Orthorhombic Pd2Pt6Si from first principles

Pd2Pt6Si was modelled from Pd8Si (I4/mmm) by replacing 75% of the Pd by Pt in an ordered pattern.

How was it computed?
The geometry is from r2SCAN (VASP, 450 eV cutoff) under symmetry constraints. Values from the machine-learned potential PET-MAD-S 1.6 and SOGGA (VASP) follow a separate relaxation.

Computing times, on virtual CPUs of a shared Intel Xeon server
Method | k-points | One run
r2SCAN (VASP) | 9×9×9 | 3.5 min on 6 CPUs
SOGGA (VASP) | 9×9×9 | 3.1 min on 2 CPUs
PET-MAD-S 1.6 | n/a | under 1 s on 1 CPU
One run is the wall time to compute the 9-atom cell from scratch, at fixed geometry with those k-points, plus any analysis of its bands, orbitals and charges, which differs between methods.

A machine-learned potential finds that this structure, once disturbed, distorts and gains at least 12 meV per atom. SOGGA is a GGA for solids, which keeps the gradient expansion to second order. The density of states is a broadened average over interpolated bands, and can be 20% or more from the value at the Fermi level itself.

Where are the atoms?
data_Pd2Pt6Si
_symmetry_space_group_name_H-M 'Immm'
_symmetry_Int_Tables_number 71
_cell_length_a 3.901
_cell_length_b 8.239
_cell_length_c 8.334
_cell_angle_alpha 90
_cell_angle_beta 90
_cell_angle_gamma 90
loop_
_atom_site_label
_atom_site_fract_x
_atom_site_fract_y
_atom_site_fract_z
Si1 0 0 0
Pt1 0 0.3377 0.3385
Pt2 0 0 0.3289
Pd1 0 0.3288 0

What does the calculation predict?
Property | Method and value
Formation energy (eV/atom) | r2SCAN gives −0.163, PET-MAD-S 1.6 gives −0.167, SOGGA gives −0.209
Volume per atom (Å³) | r2SCAN gives 14.88, PET-MAD-S 1.6 gives 14.90, SOGGA gives 14.41
Bulk modulus (GPa) | PET-MAD-S 1.6 gives 212
Density of states within 0.4 eV of E_F (states/eV per atom) | r2SCAN gives 0.92, SOGGA gives 0.93

It has no band gap in r2SCAN, and the states at the Fermi level are mainly Pt d and Pd d.

What is known of its stability?
At 0 K, PET-MAD-S 1.6 finds it unstable, with imaginary vibration at the zone centre (down to 90i cm⁻¹).